Trigonal W3Ti2Si2C7 from first principles

The starting structure is that of SiC (R3m), with 3/7 of the Si replaced by W and 2/7 of the Si replaced by Ti in one ordered arrangement.

The geometry is from r2SCAN (VASP, 520 eV cutoff) under symmetry constraints. Values from PBEsol (VASP) and the machine-learned potential PET-OMat-S follow a separate relaxation.

Computing times, on virtual CPUs of a shared Intel Xeon server
Method | k-points | One run
r2SCAN (VASP) | 12×12×12 | 4.5 min on 16 CPUs
PBEsol (VASP) | 12×12×12 | 4.6 min on 8 CPUs
r2SCAN-L (VASP) | 12×12×12 | 14 min on 16 CPUs
PET-OMat-S | n/a | under 1 s on 1 CPU
One run is the wall time to compute the 14-atom cell from scratch, at fixed geometry with those k-points, plus any analysis of its bands, orbitals and charges, which differs between methods.

The formation energy's elemental references include diamond-cubic C. The density of states is a broadened average over interpolated bands, and can be 20% or more from the value at the Fermi level itself.

The crystal is trigonal, R3m (No. 160, hexagonal axes), with a = 3.198 Å, c = 57.996 Å. Its sites are C 3a (0, 0, 0.8479), 3a (0, 0, 0.7497), 3a (0, 0, 0.6082), 3a (0, 0, 0.4653), 3a (0, 0, 0.3180), 3a (0, 0, 0.2241), 3a (0, 0, 0.0344); Si 3a (0, 0, 0.2857), 3a (0, 0, 0.1894); Ti 3a (0, 0, 0.8108), 3a (0, 0, 0.9983); W 3a (0, 0, 0.7150), 3a (0, 0, 0.5722), 3a (0, 0, 0.4311).

At 0 K, PET-OMat-S finds no imaginary vibration in a supercell of 56 atoms. In r2SCAN it is unstable against its elements.

Method | Formation energy (eV/atom) | Volume per atom (Å³) | Bulk modulus (GPa) | Density of states within 0.4 eV of E_F (states/eV per atom)
r2SCAN | 0.079 | 12.23 | n/a | 0.38
PBEsol | 0.188 | 12.07 | n/a | 0.40
PET-OMat-S | 0.160 | 12.33 | 195 | n/a

It has no band gap in r2SCAN, and the states at the Fermi level are mainly W d and Ti d.